Relaxed structures: WTi3Si4

One point defect at a time was put into WTi3Si4: W vacancy; Si-on-W antisite. The perfect cell has 32 atoms. Its lattice was held, and the atoms relaxed.

A neutral W vacancy in WTi3Si4 (Pmm2), 32-atom cell, relaxed in PBE (Quantum ESPRESSO):
{"group": "Amm2", "cell": {"a": 8.17, "b": 11.969, "c": 9.762}, "sites": [["Si", "4c", 0.247, 0, 0.0632], ["Si", "4c", 0.2527, 0, 0.566], ["Si", "8f", 0.2521, 0.2462, 0.0547], ["Si", "8f", 0.2569, 0.1278, 0.3125], ["Si", "8f", 0.2606, 0.1119, 0.817], ["Ti", "2a", 0, 0, 0.3887], ["Ti", "2a", 0, 0, 0.8872], ["Ti", "4d", 0, 0.1262, 0.1417], ["Ti", "4d", 0, 0.128, 0.6367], ["Ti", "4d", 0, 0.2482, 0.8842], ["Ti", "4e", 0.5, 0.1198, 0.1334], ["Ti", "4e", 0.5, 0.1288, 0.639], ["W", "2b", 0.5, 0, 0.3887], ["W", "4e", 0.5, 0.2444, 0.8846]]}

A neutral Si-on-W antisite in WTi3Si4 (Pmm2), 32-atom cell, relaxed in PBE (Quantum ESPRESSO):
{"group": "Amm2", "cell": {"a": 8.17, "b": 11.969, "c": 9.762}, "sites": [["Si", "2b", 0.5, 0, 0.888], ["Si", "4c", 0.2405, 0, 0.0656], ["Si", "4c", 0.2511, 0, 0.5613], ["Si", "8f", 0.2442, 0.1261, 0.808], ["Si", "8f", 0.2518, 0.2469, 0.0583], ["Si", "8f", 0.2598, 0.1281, 0.3132], ["Ti", "2a", 0, 0, 0.3865], ["Ti", "2a", 0, 0, 0.8887], ["Ti", "4d", 0, 0.1262, 0.6347], ["Ti", "4d", 0, 0.1273, 0.1423], ["Ti", "4d", 0, 0.2453, 0.3885], ["Ti", "4e", 0.5, 0.1195, 0.1324], ["Ti", "4e", 0.5, 0.1236, 0.6445], ["W", "2b", 0.5, 0, 0.389], ["W", "4e", 0.5, 0.2385, 0.8894]]}
